Relaxed structures: GaS

In GaS, one Ga atom in 14 was replaced by Ti, Mo or Ru. All runs used one cell of 28 atoms, in which the atoms and the lattice relaxed.

Ti substituting for Ga in GaS (R-3m), 1 in 14, spin-polarized, relaxed in r2SCAN+D3(BJ):
{"group": "R3", "cell": {"a": 9.548, "c": 23.081}, "sites": [["Ga", "3a", 0, 0, 0.615], ["Ga", "9b", 0.0435, 0.233, 0.1877], ["Ga", "9b", 0.0486, 0.2391, 0.293], ["Ga", "9b", 0.1415, 0.7136, 0.6258], ["Ga", "9b", 0.1425, 0.7093, 0.5206], ["S", "3a", 0, 0, 0.3388], ["S", "3a", 0, 0, 0.8069], ["S", "9b", 0.0469, 0.2375, 0.0044], ["S", "9b", 0.0516, 0.2562, 0.4717], ["S", "9b", 0.1411, 0.7104, 0.8076], ["S", "9b", 0.1456, 0.7132, 0.3358], ["Ti", "3a", 0, 0, 0.4995]]}

Ti substituting for Ga in GaS (R-3m), 1 in 14, spin-polarized, relaxed in rVV10:
{"group": "R3", "cell": {"a": 9.751, "c": 22.973}, "sites": [["Ga", "3a", 0, 0, 0.1827], ["Ga", "9b", 0.0436, 0.2319, 0.7587], ["Ga", "9b", 0.0491, 0.2393, 0.8664], ["Ga", "9b", 0.1414, 0.7133, 0.1987], ["Ga", "9b", 0.1427, 0.7083, 0.0913], ["S", "3a", 0, 0, 0.3759], ["S", "3a", 0, 0, 0.9138], ["S", "9b", 0.0466, 0.2374, 0.5783], ["S", "9b", 0.0512, 0.2557, 0.042], ["S", "9b", 0.1413, 0.7107, 0.3773], ["S", "9b", 0.147, 0.7124, 0.9082], ["Ti", "3a", 0, 0, 0.0647]]}

Ti substituting for Ga in GaS (R-3m), 1 in 14, spin-polarized, relaxed in r2SCAN+D3(BJ)-ATM:
{"group": "R3", "cell": {"a": 9.557, "c": 23.215}, "sites": [["Ga", "3a", 0, 0, 0.8135], ["Ga", "9b", 0.0427, 0.8091, 0.5744], ["Ga", "9b", 0.047, 0.8082, 0.4697], ["Ga", "9b", 0.1428, 0.4275, 0.8026], ["Ga", "9b", 0.1439, 0.4336, 0.9074], ["S", "3a", 0, 0, 0.0905], ["S", "3a", 0, 0, 0.6211], ["S", "9b", 0.0438, 0.8078, 0.2872], ["S", "9b", 0.0467, 0.8121, 0.7599], ["S", "9b", 0.1291, 0.4109, 0.623], ["S", "9b", 0.1427, 0.4292, 0.0914], ["Ti", "3a", 0, 0, 0.9284]]}

Mo substituting for Ga in GaS (R-3m), 1 in 14, spin-polarized, relaxed in r2SCAN+D3(BJ):
{"group": "R3", "cell": {"a": 9.519, "c": 23.132}, "sites": [["Ga", "3a", 0, 0, 0.812], ["Ga", "9b", 0.0441, 0.8102, 0.5749], ["Ga", "9b", 0.0474, 0.809, 0.4698], ["Ga", "9b", 0.1428, 0.4279, 0.8029], ["Ga", "9b", 0.1434, 0.4328, 0.9079], ["Mo", "3a", 0, 0, 0.9225], ["S", "3a", 0, 0, 0.0906], ["S", "3a", 0, 0, 0.6226], ["S", "9b", 0.0448, 0.8079, 0.288], ["S", "9b", 0.0467, 0.8119, 0.7595], ["S", "9b", 0.1357, 0.4189, 0.6235], ["S", "9b", 0.1427, 0.4287, 0.0909]]}

Mo substituting for Ga in GaS (R-3m), 1 in 14, spin-polarized, relaxed in rVV10:
{"group": "R3", "cell": {"a": 9.717, "c": 23.118}, "sites": [["Ga", "3a", 0, 0, 0.8141], ["Ga", "9b", 0.0437, 0.8102, 0.5754], ["Ga", "9b", 0.0474, 0.8089, 0.4684], ["Ga", "9b", 0.1428, 0.4272, 0.8015], ["Ga", "9b", 0.144, 0.4328, 0.9085], ["Mo", "3a", 0, 0, 0.9264], ["S", "3a", 0, 0, 0.0886], ["S", "3a", 0, 0, 0.6243], ["S", "9b", 0.0454, 0.8084, 0.2894], ["S", "9b", 0.0461, 0.813, 0.7582], ["S", "9b", 0.1368, 0.4201, 0.6254], ["S", "9b", 0.1427, 0.4286, 0.0888]]}

Mo substituting for Ga in GaS (R-3m), 1 in 14, spin-polarized, relaxed in r2SCAN+D3(BJ)-ATM:
{"group": "R3", "cell": {"a": 9.53, "c": 23.262}, "sites": [["Ga", "3a", 0, 0, 0.188], ["Ga", "9b", 0.0439, 0.2339, 0.7589], ["Ga", "9b", 0.0483, 0.2388, 0.8635], ["Ga", "9b", 0.1423, 0.7141, 0.1966], ["Ga", "9b", 0.1435, 0.7109, 0.092], ["Mo", "3a", 0, 0, 0.0779], ["S", "3a", 0, 0, 0.378], ["S", "3a", 0, 0, 0.9089], ["S", "9b", 0.0473, 0.2379, 0.5752], ["S", "9b", 0.05, 0.2475, 0.0437], ["S", "9b", 0.1412, 0.7115, 0.3792], ["S", "9b", 0.1451, 0.7134, 0.9066]]}

Ru substituting for Ga in GaS (R-3m), 1 in 14, spin-polarized, relaxed in r2SCAN+D3(BJ):
{"group": "R3", "cell": {"a": 9.511, "c": 23.04}, "sites": [["Ga", "3a", 0, 0, 0.811], ["Ga", "9b", 0.0449, 0.8103, 0.5756], ["Ga", "9b", 0.0464, 0.8106, 0.4704], ["Ga", "9b", 0.1433, 0.4309, 0.8037], ["Ga", "9b", 0.1435, 0.4322, 0.9089], ["Ru", "3a", 0, 0, 0.9172], ["S", "3a", 0, 0, 0.0898], ["S", "3a", 0, 0, 0.6237], ["S", "9b", 0.0452, 0.8074, 0.2889], ["S", "9b", 0.0471, 0.8121, 0.7612], ["S", "9b", 0.1405, 0.4253, 0.6202], ["S", "9b", 0.1422, 0.4283, 0.0905]]}

Ru substituting for Ga in GaS (R-3m), 1 in 14, spin-polarized, relaxed in rVV10:
{"group": "R3", "cell": {"a": 9.706, "c": 23.055}, "sites": [["Ga", "3a", 0, 0, 0.1884], ["Ga", "9b", 0.0452, 0.2352, 0.7569], ["Ga", "9b", 0.0467, 0.2369, 0.8639], ["Ga", "9b", 0.1434, 0.7135, 0.1975], ["Ga", "9b", 0.1436, 0.712, 0.0904], ["Ru", "3a", 0, 0, 0.0806], ["S", "3a", 0, 0, 0.375], ["S", "3a", 0, 0, 0.9113], ["S", "9b", 0.0475, 0.2385, 0.5779], ["S", "9b", 0.0484, 0.24, 0.0445], ["S", "9b", 0.1408, 0.7123, 0.3763], ["S", "9b", 0.1462, 0.7136, 0.9074]]}

Ru substituting for Ga in GaS (R-3m), 1 in 14, spin-polarized, relaxed in r2SCAN+D3(BJ)-ATM:
{"group": "R3", "cell": {"a": 9.521, "c": 23.175}, "sites": [["Ga", "3a", 0, 0, 0.6174], ["Ga", "9b", 0.0447, 0.2345, 0.1866], ["Ga", "9b", 0.0457, 0.2358, 0.2912], ["Ga", "9b", 0.1436, 0.7116, 0.5199], ["Ga", "9b", 0.144, 0.7131, 0.6246], ["Ru", "3a", 0, 0, 0.5117], ["S", "3a", 0, 0, 0.3383], ["S", "3a", 0, 0, 0.8054], ["S", "9b", 0.0472, 0.2383, 0.0042], ["S", "9b", 0.0484, 0.2412, 0.4756], ["S", "9b", 0.1407, 0.7119, 0.8069], ["S", "9b", 0.1454, 0.7137, 0.3335]]}
